Relaxed structures from a DFT study of Fe on C's site in C (Fd-3m); neutral

They can include metastable forms, forms that only their symmetry keeps from distorting, and reference structures, such as a clean host or a free molecule. Many lattices were held, and may come from another functional.

A supercell with the defect (63 C and 1 Fe atoms), relaxed in r2SCAN:
64
Lattice="0 0 7.1222 0 -7.1222 0 7.1222 0 0" pbc="T T T"
Fe 0.445 -6.677 0.445
C 4.006 -6.677 0.445
C 2.249 -4.873 0.436
C 0.445 -3.116 0.445
C 4.006 -3.116 0.445
C 5.764 -1.359 0.436
C 5.764 -4.873 0.454
C 2.249 -1.359 0.454
C 3.12 -5.788 1.334
C 1.334 -4.002 1.334
C 4.881 -3.991 1.334
C 3.131 -2.241 1.334
C 6.678 -2.23 1.334
C 4.893 -0.444 1.334
C 6.568 -5.678 1.445
C 1.445 -0.554 1.445
C 2.249 -6.686 2.249
C 5.764 -6.669 2.249
C 0.436 -4.873 2.249
C 4.003 -4.895 2.227
C 2.227 -3.12 2.227
C 5.786 -3.112 2.227
C 0.454 -1.359 2.249
C 4.01 -1.337 2.227
C 1.334 -5.788 3.12
C 4.881 -5.788 3.131
C 3.115 -4.008 3.115
C 6.678 -3.991 3.131
C 1.334 -2.241 3.131
C 4.898 -2.224 3.115
C 3.131 -0.444 3.131
C 6.678 -0.444 3.12
C 0.445 -6.677 4.006
C 4.006 -6.677 4.006
C 2.227 -4.895 4.003
C 5.786 -4.895 4.01
C 0.445 -3.116 4.006
C 4.006 -3.116 4.006
C 2.227 -1.337 4.01
C 5.786 -1.337 4.003
C 3.131 -5.788 4.881
C 6.678 -5.788 4.893
C 1.334 -3.991 4.881
C 4.898 -4.008 4.898
C 3.115 -2.224 4.898
C 6.678 -2.241 4.881
C 1.334 -0.444 4.893
C 4.881 -0.444 4.881
C 2.249 -6.669 5.763
C 5.764 -6.686 5.763
C 0.454 -4.873 5.763
C 4.01 -4.895 5.786
C 2.227 -3.112 5.786
C 5.786 -3.12 5.786
C 0.436 -1.359 5.763
C 4.003 -1.337 5.786
C 1.445 -5.678 6.568
C 6.568 -0.554 6.568
C 4.893 -5.788 6.678
C 3.131 -3.991 6.678
C 6.678 -4.002 6.678
C 1.334 -2.23 6.678
C 4.881 -2.241 6.678
C 3.12 -0.444 6.678

A supercell with the defect (215 C and 1 Fe atoms), relaxed in r2SCAN:
216
Lattice="0 0 10.6834 0 -10.6834 0 10.6834 0 0" pbc="T T T"
Fe 0.446 -10.239 0.444
C 4.01 -10.238 0.445
C 7.564 -10.238 0.445
C 5.787 -8.456 0.445
C 2.253 -8.43 0.436
C 0.445 -6.674 0.445
C 4.017 -6.666 0.444
C 7.556 -6.666 0.447
C 2.227 -4.897 0.445
C 5.787 -4.897 0.445
C 9.346 -4.897 0.445
C 0.445 -3.12 0.445
C 4.018 -3.127 0.447
C 7.556 -3.127 0.444
C 9.321 -1.363 0.436
C 5.787 -1.337 0.445
C 9.32 -8.43 0.455
C 2.254 -1.363 0.454
C 3.124 -9.348 1.335
C 6.674 -9.346 1.337
C 1.335 -7.559 1.335
C 4.899 -7.564 1.336
C 8.435 -7.544 1.337
C 3.119 -5.784 1.336
C 6.672 -5.782 1.336
C 10.237 -5.784 1.337
C 1.337 -4.009 1.337
C 4.901 -4.011 1.336
C 8.455 -4.009 1.336
C 3.139 -2.249 1.337
C 6.675 -2.228 1.336
C 10.239 -2.233 1.335
C 4.899 -0.446 1.337
C 8.45 -0.444 1.335
C 10.127 -9.237 1.447
C 1.448 -0.557 1.448
C 5.787 -10.238 2.227
C 4.009 -8.457 2.226
C 7.558 -8.453 2.23
C 2.226 -6.675 2.226
C 5.786 -6.675 2.227
C 9.343 -6.668 2.23
C 0.445 -4.897 2.227
C 4.009 -4.898 2.227
C 7.565 -4.895 2.227
C 2.231 -3.125 2.23
C 5.788 -3.118 2.227
C 9.348 -3.119 2.226
C 4.016 -1.34 2.23
C 7.565 -1.336 2.226
C 2.253 -10.247 2.253
C 9.32 -10.228 2.253
C 0.435 -8.43 2.253
C 0.454 -1.363 2.253
C 1.335 -9.348 3.124
C 4.899 -9.347 3.119
C 8.435 -9.346 3.139
C 3.115 -7.568 3.116
C 6.673 -7.564 3.119
C 10.237 -7.544 3.139
C 1.336 -5.784 3.119
C 4.896 -5.787 3.117
C 8.455 -5.783 3.119
C 3.119 -4.01 3.119
C 6.677 -4.006 3.117
C 10.238 -4.009 3.119
C 1.337 -2.249 3.139
C 4.901 -2.229 3.119
C 8.458 -2.225 3.116
C 3.139 -0.447 3.139
C 6.675 -0.445 3.119
C 10.238 -0.444 3.124
C 0.445 -10.238 4.01
C 4.017 -10.24 4.017
C 7.556 -10.237 4.017
C 2.226 -8.457 4.009
C 5.786 -8.456 4.008
C 9.343 -8.453 4.015
C 0.444 -6.666 4.017
C 4.006 -6.677 4.006
C 7.566 -6.676 4.008
C 2.227 -4.898 4.008
C 5.787 -4.897 4.007
C 9.346 -4.895 4.008
C 0.447 -3.127 4.017
C 4.008 -3.118 4.008
C 7.568 -3.116 4.006
C 2.231 -1.34 4.016
C 5.788 -1.337 4.008
C 9.348 -1.336 4.009
C 3.119 -9.347 4.899
C 6.672 -9.348 4.902
C 10.237 -9.346 4.899
C 1.336 -7.564 4.899
C 4.896 -7.566 4.896
C 8.455 -7.564 4.901
C 3.117 -5.787 4.896
C 6.676 -5.786 4.897
C 10.238 -5.782 4.902
C 1.336 -4.011 4.902
C 4.897 -4.007 4.897
C 8.457 -4.006 4.896
C 3.119 -2.229 4.901
C 6.677 -2.227 4.896
C 10.238 -2.228 4.899
C 1.337 -0.446 4.899
C 4.902 -0.446 4.902
C 8.455 -0.445 4.899
C 2.227 -10.238 5.787
C 5.787 -10.238 5.787
C 9.346 -10.238 5.787
C 0.445 -8.456 5.787
C 4.009 -8.456 5.786
C 7.565 -8.456 5.788
C 2.227 -6.675 5.785
C 5.787 -6.676 5.787
C 9.346 -6.675 5.788
C 0.445 -4.897 5.787
C 4.007 -4.897 5.787
C 7.567 -4.897 5.787
C 2.227 -3.118 5.788
C 5.787 -3.117 5.787
C 9.346 -3.118 5.786
C 0.445 -1.337 5.787
C 4.009 -1.337 5.788
C 7.565 -1.337 5.785
C 1.337 -9.346 6.675
C 4.901 -9.348 6.672
C 8.455 -9.347 6.675
C 3.119 -7.564 6.673
C 6.677 -7.566 6.677
C 10.238 -7.564 6.675
C 1.336 -5.782 6.672
C 4.897 -5.786 6.676
C 8.457 -5.787 6.677
C 3.117 -4.006 6.677
C 6.676 -4.007 6.676
C 10.238 -4.011 6.672
C 1.336 -2.229 6.675
C 4.896 -2.227 6.677
C 8.455 -2.229 6.673
C 3.119 -0.445 6.675
C 6.672 -0.446 6.672
C 10.237 -0.446 6.675
C 0.445 -10.238 7.564
C 4.018 -10.237 7.556
C 7.556 -10.24 7.556
C 2.231 -8.453 7.558
C 5.788 -8.456 7.565
C 9.348 -8.457 7.565
C 0.447 -6.666 7.556
C 4.008 -6.676 7.566
C 7.568 -6.677 7.567
C 2.227 -4.895 7.565
C 5.787 -4.897 7.567
C 9.346 -4.898 7.565
C 0.444 -3.127 7.556
C 4.006 -3.116 7.567
C 7.566 -3.118 7.566
C 2.226 -1.336 7.565
C 5.786 -1.337 7.565
C 9.343 -1.34 7.558
C 3.139 -9.347 8.435
C 10.239 -9.348 8.45
C 1.337 -7.544 8.435
C 10.237 -2.249 8.435
C 1.335 -0.445 8.45
C 8.435 -0.447 8.435
C 6.675 -9.347 8.455
C 4.901 -7.564 8.455
C 8.458 -7.568 8.458
C 3.119 -5.783 8.455
C 6.677 -5.787 8.457
C 10.238 -5.784 8.455
C 1.336 -4.009 8.455
C 4.896 -4.006 8.457
C 8.455 -4.01 8.455
C 3.116 -2.225 8.458
C 6.673 -2.229 8.455
C 4.899 -0.445 8.455
C 2.254 -10.229 9.32
C 5.787 -10.238 9.346
C 9.321 -10.247 9.321
C 4.016 -8.453 9.343
C 7.565 -8.457 9.348
C 0.454 -8.43 9.321
C 2.231 -6.668 9.343
C 5.788 -6.675 9.346
C 9.348 -6.675 9.348
C 0.445 -4.897 9.346
C 4.009 -4.895 9.346
C 7.565 -4.898 9.346
C 2.226 -3.119 9.347
C 5.786 -3.118 9.346
C 9.343 -3.125 9.343
C 0.436 -1.363 9.32
C 4.009 -1.336 9.347
C 7.558 -1.34 9.343
C 1.448 -9.236 10.126
C 10.126 -0.557 10.126
C 4.899 -9.346 10.237
C 8.45 -9.348 10.239
C 6.675 -7.564 10.238
C 10.238 -7.559 10.239
C 3.139 -7.544 10.237
C 1.337 -5.784 10.237
C 4.902 -5.782 10.238
C 8.455 -5.784 10.238
C 3.119 -4.009 10.238
C 6.672 -4.011 10.238
C 10.237 -4.009 10.237
C 1.335 -2.234 10.239
C 4.899 -2.229 10.238
C 8.435 -2.249 10.237
C 3.124 -0.445 10.239
C 6.674 -0.446 10.237

A supercell with the defect (63 C and 1 Fe atoms), relaxed in HSE06 with r2SCAN's correction to the forces for the k-mesh:
64
Lattice="0 0 7.0868 0 -7.0868 0 7.0868 0 0" pbc="T T T"
Fe 0.445 -6.646 0.441
C 3.987 -6.645 0.442
C 2.239 -4.849 0.434
C 0.444 -3.101 0.442
C 3.987 -3.101 0.442
C 5.735 -1.353 0.434
C 5.735 -4.849 0.45
C 2.239 -1.354 0.45
C 3.103 -5.758 1.329
C 1.327 -3.982 1.329
C 4.856 -3.97 1.328
C 3.115 -2.229 1.328
C 6.644 -2.217 1.329
C 4.867 -0.441 1.329
C 6.533 -5.648 1.439
C 1.439 -0.553 1.441
C 2.239 -6.652 2.238
C 5.735 -6.636 2.238
C 3.984 -4.872 2.215
C 0.436 -4.849 2.238
C 2.217 -3.105 2.215
C 5.758 -3.098 2.215
C 0.451 -1.353 2.238
C 3.99 -1.331 2.215
C 1.327 -5.758 3.105
C 4.856 -5.759 3.117
C 3.098 -3.987 3.1
C 6.644 -3.97 3.117
C 1.327 -2.229 3.117
C 4.872 -2.213 3.1
C 3.115 -0.441 3.117
C 6.644 -0.441 3.105
C 0.444 -6.645 3.986
C 3.987 -6.644 3.986
C 2.217 -4.872 3.982
C 5.758 -4.872 3.989
C 0.444 -3.101 3.986
C 3.987 -3.101 3.985
C 2.217 -1.331 3.989
C 5.758 -1.331 3.982
C 3.115 -5.758 4.857
C 6.644 -5.758 4.869
C 1.327 -3.97 4.857
C 4.872 -3.987 4.874
C 3.098 -2.213 4.874
C 6.644 -2.229 4.857
C 1.327 -0.441 4.869
C 4.856 -0.441 4.857
C 5.735 -6.652 5.733
C 2.239 -6.637 5.733
C 0.451 -4.849 5.733
C 0.436 -1.354 5.733
C 3.99 -4.872 5.756
C 2.217 -3.098 5.756
C 5.758 -3.105 5.756
C 3.984 -1.331 5.756
C 1.439 -5.646 6.534
C 6.532 -0.553 6.534
C 4.867 -5.758 6.646
C 3.115 -3.97 6.646
C 6.644 -3.982 6.646
C 1.327 -2.218 6.646
C 4.856 -2.229 6.646
C 3.103 -0.441 6.646

A supercell with the defect (63 C and 1 Fe atoms), relaxed in PBEsol with r2SCAN's correction to the forces for the k-mesh:
64
Lattice="0 0 7.1099 0 -7.1099 0 7.1099 0 0" pbc="T T T"
Fe 0.443 -6.665 0.445
C 4 -6.667 0.443
C 2.246 -4.866 0.437
C 5.754 -4.866 0.45
C 0.445 -3.111 0.443
C 4 -3.111 0.444
C 5.755 -1.357 0.437
C 2.246 -1.357 0.45
C 3.114 -5.777 1.333
C 1.332 -3.995 1.333
C 4.872 -3.983 1.333
C 3.125 -2.236 1.333
C 6.665 -2.225 1.333
C 4.883 -0.443 1.333
C 6.554 -5.665 1.445
C 1.442 -0.554 1.443
C 2.246 -6.673 2.244
C 5.754 -6.66 2.244
C 0.439 -4.866 2.244
C 3.997 -4.888 2.222
C 2.224 -3.115 2.222
C 5.777 -3.108 2.222
C 0.452 -1.357 2.244
C 4.003 -1.335 2.222
C 1.332 -5.777 3.115
C 4.872 -5.777 3.127
C 3.109 -4 3.11
C 6.665 -3.983 3.127
C 1.332 -2.237 3.127
C 4.888 -2.22 3.11
C 3.125 -0.443 3.127
C 6.666 -0.443 3.115
C 0.445 -6.667 3.998
C 4 -6.666 3.999
C 2.224 -4.888 3.995
C 5.777 -4.888 4.002
C 0.445 -3.111 3.999
C 4 -3.111 3.998
C 2.224 -1.335 4.002
C 5.777 -1.335 3.995
C 3.125 -5.777 4.874
C 6.666 -5.777 4.885
C 1.332 -3.983 4.873
C 4.888 -4 4.89
C 3.109 -2.22 4.89
C 6.666 -2.236 4.874
C 1.332 -0.443 4.885
C 4.872 -0.443 4.873
C 2.246 -6.66 5.753
C 5.755 -6.673 5.753
C 0.452 -4.866 5.753
C 4.003 -4.888 5.775
C 2.224 -3.108 5.775
C 5.777 -3.115 5.775
C 0.439 -1.357 5.753
C 3.997 -1.335 5.775
C 1.442 -5.666 6.556
C 6.555 -0.554 6.556
C 4.883 -5.777 6.667
C 3.125 -3.983 6.667
C 6.666 -3.995 6.667
C 1.332 -2.225 6.667
C 4.872 -2.237 6.667
C 3.114 -0.443 6.667
